Computed properties of MgIn2Se2Te2 (C2)

The starting structure is a calculated one, made by putting other elements into a structure from the Materials Project or the Crystallography Open Database and relaxing it with the learned potential PET-OMat.

The geometry is from HSE06 (our DFT code, 420 eV cutoff) under symmetry constraints. Single-point runs followed with G0W0@HSE06 (VASP). Values from r2SCAN (our DFT code) follow a separate relaxation.

Computing times, on virtual CPUs of a shared AMD EPYC server
Method | k-points | One run
HSE06 (our DFT code) | 5×5×6 | 1.9 min on 4 CPUs
HSE06 (VASP) | 3×3×3 | not given
r2SCAN (our DFT code) | 5×5×6 | 2.3 min on 1 CPU
OFR2 (VASP) | 5×5×6 | not given
rSCAN (GPAW) | 5×5×6 | not given
DD-r2SCANH (our DFT code) | 3×3×4 | 1.7 min on 2 CPUs
G0W0@HSE06 (VASP) | 3×3×3 | not given
evGW0@r2SCAN (VASP) | 3×3×3 | not given
One run is the wall time to compute the 7-atom cell from scratch, at fixed geometry with those k-points, plus any analysis of its bands, orbitals and charges, which differs between methods. One run of DD-r2SCANH (our DFT code) leaves out the run for its permittivity. Semilocal runs correct the energies, forces and stresses of HSE06 (VASP) for a coarse k-mesh, and a single run's time leaves them out.

The G0W0@HSE06 gap is rough, as its basis and k-mesh aren't fully converged. Spin-orbit coupling is left out of the properties listed below, though the crystal holds Te.

The crystal is monoclinic (C2). Its primitive cell in extended XYZ format, in Å:
7
Lattice="-7.3831 0.0095 -0.0046 2.3947 -6.984 -0.0046 2.4451 3.4185 4.4399" pbc="T T T"
Mg 2.391 -6.981 -0.005
Se 0.007 2.495 4.409
Se -4.902 -4.369 0.022
In -2.41 -3.547 -0.005
In -3.544 -0.152 2.215
Te -0.969 -4.36 2.243
Te 1.27 -1.23 2.187

Property | Method and value
Band gap (eV) | HSE06 gives 1.89, G0W0@HSE06 gives 2.35, r2SCAN gives 1.55
Formation energy (eV/atom) | HSE06 gives −0.745, r2SCAN gives −0.773
Volume per atom (Å³) | HSE06 gives 32.66, r2SCAN gives 32.60
Harmonic-mean electron mass (m_e) | HSE06 gives 0.182, r2SCAN gives 0.187

In HSE06 the gap is direct; the valence edge is mainly Te p. The self-consistent evGW0@r2SCAN in the program VASP gives a band gap of 2.32 eV. Local-orbital LDA in the program GPAW disagrees on the band gap, giving 0.91 eV. LDA in the program GPAW disagrees on the band gap, giving 0.92 eV.

At 0 K, PBEsol in the program VASP finds no imaginary vibration at the zone centre.